Computed properties of ZrPtGe (F-43m)

The starting structure is that of TiPtGe (F-43m), with Ti replaced by Zr.

Method
The geometry is from PBEsol (our DFT code, 420 eV cutoff) under symmetry constraints. Single-point runs followed with the hybrid HSE03 (VASP) and mBJ (VASP). Values from the machine-learned potential PET-OMat-S follow a separate relaxation.

Computing times, on virtual CPUs of a shared Intel Xeon (Granite Rapids) server
Method | k-points | One run
PBEsol (our DFT code) | 8×8×8 | 10 s on 1 CPU
mBJ (VASP) | 8×8×8 | not given
HSE03 (VASP) | 5×5×5 | not given
PET-OMat-S | n/a | under 1 s on 1 CPU
One run is the wall time to compute the 3-atom cell from scratch, at fixed geometry with those k-points, plus any analysis of its bands, orbitals and charges, which differs between methods.

Spin-orbit coupling is left out of the properties listed below, though the crystal holds Pt.

Properties
Band gap (eV): PBEsol gives 1.24, HSE03 gives 1.46, mBJ gives 1.37
Formation energy (eV/atom): PBEsol gives −1.034, PET-OMat-S gives −1.011
Volume per atom (Å³): PBEsol gives 19.23, PET-OMat-S gives 19.90
Bulk modulus (GPa): PBEsol gives 159, PET-OMat-S gives 141
Harmonic-mean electron mass (m_e): PBEsol gives 1.105, mBJ gives 1.193
Harmonic-mean hole mass (m_e): PBEsol gives 0.39, mBJ gives 0.41
Shear modulus (GPa): PBEsol gives 65, PET-OMat-S gives 57

In PBEsol the gap is indirect; the valence edge is mainly Zr d; the conduction edge is mainly Zr d and Pt d.

Stability
At 0 K, PBEsol finds no imaginary vibration at the zone centre.

Structure
The crystal is cubic (F-43m). Its primitive cell in extended XYZ format, in Å:
3
Lattice="0 3.0667 3.0667 3.0667 0 3.0667 3.0667 3.0667 0" pbc="T T T"
Ge 3.067 3.067 3.067
Zr 0 0 0
Pt 1.533 1.533 1.533